Monoclinic Ge2BiSb3Te8 from first principles

The starting structure is that of GeSb2Te4 (I-4m2), with 1/4 of the Sb replaced by Bi in one ordered arrangement.

We optimised the atoms and lattice with plane-wave PBEsol in our DFT code, keeping the symmetry. We then ran the hybrid HSE06@PBE (GPAW) on the result. For comparison we relaxed it with the machine-learned potential MACE-MPA-0.

Computing times, on virtual CPUs of a shared Intel Xeon (Granite Rapids) server
Method | k-points | One run
PBEsol (our DFT code) | 5×5×3 | 4.7 min on 2 CPUs
revTPSS (VASP) | 5×5×3 | not given
HSE06@PBE (GPAW) | 3×3×1 | not given
MACE-MPA-0 | n/a | under 1 s on 1 CPU
One run is the wall time to compute the 14-atom cell from scratch, at fixed geometry with those k-points, plus any analysis of its bands, orbitals and charges, which differs between methods.

A machine-learned potential finds that this structure, once disturbed, distorts and gains at least 7 meV per atom. The HSE06@PBE k-mesh misses a band edge, which was reached by a step of 0.33 eV along the PBEsol bands. Spin-orbit coupling is left out of the properties listed below, though the crystal holds Bi and Te.

Monoclinic, Cm (No. 8), with a = 13.388 Å, b = 6.021 Å, c = 12.208 Å, β = 114.8°
Ge 2a (0.9862, 0, 0.9788), 2a (0.9877, 0, 0.4817)
Sb 2a (0.7500, 0, 0.1076), 2a (0.4816, 0, 0.7345), 2a (0.7537, 0, 0.6103)
Te 2a (0.0150, 0, 0.2658), 2a (0.2431, 0, 0.1522), 2a (0.5078, 0, 0.5053), 2a (0.7635, 0, 0.3835), 2a (0.0131, 0, 0.7617), 2a (0.2507, 0, 0.6558), 2a (0.5056, 0, 0.9976), 2a (0.7613, 0, 0.8815)
Bi 2a (0.4806, 0, 0.2337)

Band gap (eV): PBEsol gives 0.08, HSE06@PBE gives 0.38
Formation energy (eV/atom): PBEsol gives −0.033, MACE-MPA-0 gives −0.086
Volume per atom (Å³): PBEsol gives 31.90, MACE-MPA-0 gives 34.21

At 0 K, MACE-MPA-0 finds it unstable, with imaginary vibration at the zone centre (down to 58i cm⁻¹).